Relaxed structures: SiO2

A uniaxial stress strained SiO2 along [100]. Positive strain is tensile. The atoms and the rest of the lattice relaxed, so that the only stress is the imposed one.

SiO2 (Ima2), -2% uniaxial strain along [100], relaxed in PBEsol (VASP):
{"group": "Ima2", "cell": {"a": 9.665, "b": 8.74, "c": 5.165}, "sites": [["O", "4a", 0, 0, 0.5564], ["O", "4b", 0.25, 0.6129, 0.0176], ["O", "8c", 0.0474, 0.7182, 0.7154], ["Si", "8c", 0.0867, 0.6536, 0.0003]]}

SiO2 (Ima2), -1% uniaxial strain along [100], relaxed in PBEsol (VASP):
{"group": "Ima2", "cell": {"a": 9.764, "b": 8.684, "c": 5.156}, "sites": [["O", "4a", 0, 0, 0.0575], ["O", "4b", 0.25, 0.1071, 0.0196], ["O", "8c", 0.0523, 0.2169, 0.7138], ["Si", "8c", 0.0891, 0.1521, 0.0003]]}

SiO2 (Ima2), +1% uniaxial strain along [100], relaxed in PBEsol (VASP):
{"group": "Ima2", "cell": {"a": 9.961, "b": 8.55, "c": 5.137}, "sites": [["O", "4a", 0, 0, 0.5594], ["O", "4b", 0.25, 0.5951, 0.0238], ["O", "8c", 0.0622, 0.7142, 0.7106], ["Si", "8c", 0.094, 0.649, 0.0005]]}

SiO2 (Ima2), +2% uniaxial strain along [100], relaxed in PBEsol (VASP):
{"group": "Ima2", "cell": {"a": 10.06, "b": 8.472, "c": 5.126}, "sites": [["O", "4a", 0, 0, 0.0603], ["O", "4b", 0.25, 0.0891, 0.026], ["O", "8c", 0.0672, 0.2127, 0.709], ["Si", "8c", 0.0964, 0.1473, 0.0006]]}

SiO2 (Ima2), +2% uniaxial strain along [100], other dimensions held, relaxed in PBEsol (VASP):
{"group": "Ima2", "cell": {"a": 10.06, "b": 8.615, "c": 5.143}, "sites": [["O", "4a", 0, 0, 0.0501], ["O", "4b", 0.25, 0.0918, 0.022], ["O", "8c", 0.0653, 0.2191, 0.7157], ["Si", "8c", 0.0956, 0.1475, 0.001]]}
